Computed properties of HfZrTaO6 (P3m1)

This crystal was built from HfZrTiO6 (P3m1; itself made from HfO2 by substitution) by replacing Ti by Ta.

How was it computed?
The geometry is from PBE (GPAW, 800 eV cutoff) under symmetry constraints. Values from the machine-learned potential MACE-MPA-0 follow a separate relaxation.

Computing times, on virtual CPUs of a shared server
Method | k-points | One run
PBE (GPAW) | 10×10×4 | 4.8 min on 2 CPUs
MACE-MPA-0 | n/a | under 1 s on 1 CPU
One run is the wall time to compute the 9-atom cell from scratch, at fixed geometry with those k-points, plus any analysis of its bands, orbitals and charges, which differs between methods.

A machine-learned potential finds that this structure, once disturbed, distorts and gains at least 11 meV per atom. The density of states is a broadened average over interpolated bands, and can be 20% or more from the value at the Fermi level itself.

Where are the atoms?
The crystal is trigonal, P3m1 (No. 156), with a = 3.577 Å, c = 8.820 Å. Its sites are O 1a (0, 0, 0.744), 1c (2/3, 1/3, 0.910), 1c (2/3, 1/3, 0.422), 1b (1/3, 2/3, 0.588), 1b (1/3, 2/3, 0.084), 1a (0, 0, 0.252); Ta 1c (2/3, 1/3, 0.667); Zr 1a (0, 0, 0.998); Hf 1b (1/3, 2/3, 0.335).

What is known of its stability?
At 0 K, MACE-MPA-0 finds it unstable, with imaginary vibration in a supercell of 36 atoms (down to 195i cm⁻¹).

What does the calculation predict?
Formation energy (eV/atom): PBE gives −3.000, MACE-MPA-0 gives −3.245
Volume per atom (Å³): PBE gives 10.86, MACE-MPA-0 gives 10.89
Bulk modulus (GPa): MACE-MPA-0 gives 266
Density of states at E_F (states/eV per atom): PBE gives 0.69

It has no band gap in PBE, and the states at the Fermi level are mainly Ta d.